Computed properties of Pd9NiIn2 (P4/mmm)

The starting structure is a calculated one from the Alexandria database (agm005864705).

Method
VASP relaxed the cell in PBEsol, with PBE PAW potentials (Ni, Pd, In_d), a 500 eV cutoff, Gaussian smearing of 0.1 eV. That geometry also served for mBEEF (VASP). A copy was also relaxed with the machine-learned potential PET-OMat-S and r2SCAN (VASP).

Computing times, on virtual CPUs of a shared Intel Xeon server
Method | k-points | One run
PBEsol (VASP) | 8×8×3 | not given
mBEEF (VASP) | 8×8×3 | not given
r2SCAN (VASP) | 8×8×3 | not given
PET-OMat-S | n/a | under 1 s on 1 CPU
PBEsol+DMFT (w2dynamics) | 10×10×4 | 28 min on 16 CPUs
One run is the wall time to compute the 12-atom cell from scratch, at fixed geometry with those k-points, plus any analysis of its bands, orbitals and charges, which differs between methods. DMFT's k-points and times are for primitive cells, which can have fewer atoms, and one run covers its bands and all the iterations of its loop.

mBEEF is a meta-GGA that was fitted to molecules, solids and adsorption together. The density of states is a broadened average over interpolated bands, and can be 20% or more from the value at the Fermi level itself. The spins were started parallel, and another order may lie lower.

Properties
Formation energy (eV/atom): PBEsol gives −0.278, PET-OMat-S gives −0.280
Spin moment per atom (μB): PBEsol gives 0.04, mBEEF gives 0.19, r2SCAN gives 0.16
Volume per atom (Å³): PBEsol gives 14.94, PET-OMat-S gives 15.72
Bulk modulus (GPa): PET-OMat-S gives 148
Density of states within 0.4 eV of E_F (states/eV per atom): PBEsol gives 1.09, mBEEF gives 0.81, r2SCAN gives 0.85

It has no band gap in PBEsol, and the states at the Fermi level are mainly Pd d and Ni d. Dynamical mean-field theory (PBEsol+DMFT in w2dynamics; U = 8.5 eV and J = 0.93 eV on Ni d; U = 5.1 eV and J = 0.7 eV on Pd d) describes the paramagnet at 600 K. Such results depend on U and J. The paramagnet is a Fermi liquid. It has a mass enhancement of 1.3 and no large unscreened d moment.

Stability
At 0 K, PET-OMat-S finds no imaginary vibration in a supercell of 48 atoms.

Structure
{"space_group": "P4/mmm (No. 123)", "abc_angstrom": [3.926, 3.926, 11.633], "angles": [90, 90, 90], "sites": [["Ni", "1a", 0, 0, 0], ["Pd", "1c", 0.5, 0.5, 0], ["Pd", "2e", 0, 0.5, 0.5], ["Pd", "2h", 0.5, 0.5, 0.3267], ["Pd", "4i", 0, 0.5, 0.1553], ["In", "2g", 0, 0, 0.3275]]}